Orthorhombic CoNi2Cu3Al6 from first principles

The starting structure is that of NiAl (Pm-3m), with 1/2 of the Ni replaced by Cu and 1/6 of the Ni replaced by Co in one ordered arrangement.

Method
We optimised the atoms and lattice with plane-wave PBEsol in our DFT code, keeping the symmetry. We then ran r2SCAN (VASP) on the result. For comparison we relaxed it with the machine-learned potential MACE-MPA-0 and the hybrid HSEsol (our DFT code).

Computing times, on virtual CPUs of a shared AMD EPYC server
Method | k-points | One run
PBEsol (our DFT code) | 5×5×10 | 1.7 min on 1 CPU
r2SCAN (VASP) | 5×5×10 | not given
HSEsol (our DFT code) | 5×5×10 | 2.9 min on 12 CPUs
HSE06 (our DFT code) | 5×5×10 | 79 s on 12 CPUs
MACE-MPA-0 | n/a | under 1 s on 1 CPU
One run is the wall time to compute the 12-atom cell from scratch, at fixed geometry with those k-points, plus any analysis of its bands, orbitals and charges, which differs between methods.

HSEsol tends to make a metal's bands too wide and its moments too large, so a GGA is often nearer to measurement. HSEsol is HSE06's screened hybrid on PBEsol in place of PBE. The density of states is a broadened average over interpolated bands, and can be 20% or more from the value at the Fermi level itself. The spins were started parallel, and another order may lie lower.

Structure
The crystal is orthorhombic (Cmmm). Its primitive cell in fractional coordinates:
a, b, c = 9.088, 9.088, 2.876 Å; α, β, γ = 90°, 90°, 142°
Al 0.5 0 0.5
Al 0.3478 0.1829 0.5
Al 0.1829 0.3478 0.5
Al 0 0.5 0.5
Al 0.8171 0.6522 0.5
Al 0.6522 0.8171 0.5
Co 0.5 0.5 0
Ni 0.6684 0.3316 0
Ni 0.3316 0.6684 0
Cu 0.8366 0.1634 0
Cu 0.1634 0.8366 0
Cu 0 0 0

Properties
Formation energy (eV/atom): PBEsol gives −0.450, MACE-MPA-0 gives −0.432
Bulk modulus (GPa): PBEsol gives 155, MACE-MPA-0 gives 152
Density of states within 0.4 eV of E_F (states/eV per atom): PBEsol gives 0.32, r2SCAN gives 0.27, HSEsol gives 0.18
Shear modulus (GPa): PBEsol gives 68, MACE-MPA-0 gives 54

OFR2 in the program VASP has no result, as it failed a test of convergence.

Stability
At 0 K, PBEsol finds no imaginary vibration at the zone centre.